Crystal record: SbB7N8 (Pmm2)

SbB7N8 was built from AlB7N8 (Pmm2; itself made from BN by substitution) by replacing Al by Sb.

Method
VASP relaxed the cell in PBE+D3(BJ), with PBE PAW potentials (B, N, Sb), a 520 eV cutoff, Gaussian smearing of 0.1 eV.

Computing times, on virtual CPUs of a shared server
Method | k-points | One run
PBE+D3(BJ) (VASP) | 13×3×7 | 2.5 min on 2 CPUs
r2SCAN+rVV10 (VASP) | 13×3×7 | 7.8 min on 2 CPUs
One run is the wall time to compute the 16-atom cell from scratch, at fixed geometry with those k-points, plus any analysis of its bands, orbitals and charges, which differs between methods.

A machine-learned potential finds that this structure, once disturbed, distorts and gains at least 599 meV per atom. The density of states is a broadened average over interpolated bands, and can be 20% or more from the value at the Fermi level itself.

Properties
Formation energy (eV/atom): PBE+D3(BJ) gives −0.318
Volume per atom (Å³): PBE+D3(BJ) gives 10.04
Density of states within 0.4 eV of E_F (states/eV per atom): PBE+D3(BJ) gives 0.15

It has no band gap in PBE+D3(BJ). Local-orbital LDA in the program CP2K disagrees on the formation energy, giving −0.551 eV/atom. The tight-binding model GFN1-xTB has no result, as it relaxes the crystal to another structure.

Structure
The crystal is orthorhombic (Pmm2). Its primitive cell in fractional coordinates:
a, b, c = 2.619, 12.858, 4.773 Å; α, β, γ = 90°, 90°, 90°
B 0 0.2629 0.0249
B 0 0.7371 0.0249
B 0 0 0.0454
B 0.5 0.2587 0.5231
B 0.5 0.5 0.3904
B 0.5 0.7413 0.5231
B 0.5 0 0.5453
N 0 0.5 0.3114
N 0.5 0.2597 0.1931
N 0 0 0.3798
N 0.5 0.7403 0.1931
N 0.5 0.5 0.66
N 0 0.2595 0.6895
N 0.5 0 0.8798
N 0 0.7405 0.6895
Sb 0 0.5 0.9264